Relaxed structures: HfSSe

Sheets with different numbers of layers were taken from layered HfSSe, stacked as in the bulk. Each sheet stands free in vacuum, and its atoms and in-plane lattice relaxed.

HfSSe (Cm), relaxed in PBE+D3(BJ) (VASP):
{"group": "Cm", "cell": {"a": 13.44, "b": 3.658, "c": 8.726, "beta": 105.5}, "sites": [["Hf", "2a", 0.0002, 0, 0.0002], ["Hf", "2a", 0.1659, 0.5, 0.3342], ["Hf", "2a", 0.3296, 0, 0.6699], ["S", "2a", 0.1408, 0, 0.5247], ["S", "2a", 0.1906, 0, 0.1451], ["S", "2a", 0.3075, 0.5, 0.8576], ["Se", "2a", 0.035, 0.5, 0.8007], ["Se", "2a", 0.3672, 0.5, 0.4684], ["Se", "2a", 0.4632, 0, 0.1993]]}

A sheet of HfSSe (Cm), 1 layer, relaxed in PBE+D3(BJ) (VASP):
9
Lattice="3.6708 0 0 -1.8354 9.5158 0 0 0 16.2293" pbc="T T F"
Se 1.835 1.027 6.508
Se 0 4.256 6.483
S 1.835 7.401 6.729
Hf 1.835 3.179 8.121
Hf 0 6.341 8.136
Hf 1.835 9.512 8.133
S 0 2.139 9.516
S 1.835 5.26 9.547
Se 0 8.464 9.764

A sheet of HfSSe (Cm), 2 layers, relaxed in PBE+D3(BJ) (VASP):
18
Lattice="3.6644 0 0 -1.8322 9.5002 0 0 0 22.1865" pbc="T T F"
Se 1.832 1.046 6.48
Se 0 4.242 6.479
S 1.832 7.386 6.702
Hf 0 0.001 8.098
Hf 1.832 3.174 8.126
Hf 0 6.332 8.114
S 0 2.125 9.516
S 1.832 5.261 9.538
Se 0 8.462 9.722
Se 0 4.152 12.481
Se 1.832 7.344 12.482
S 1.832 1.001 12.681
Hf 1.832 3.107 14.09
Hf 0 6.284 14.122
Hf 1.832 9.446 14.1
S 1.832 5.232 15.508
S 0 8.378 15.523
Se 0 2.062 15.727
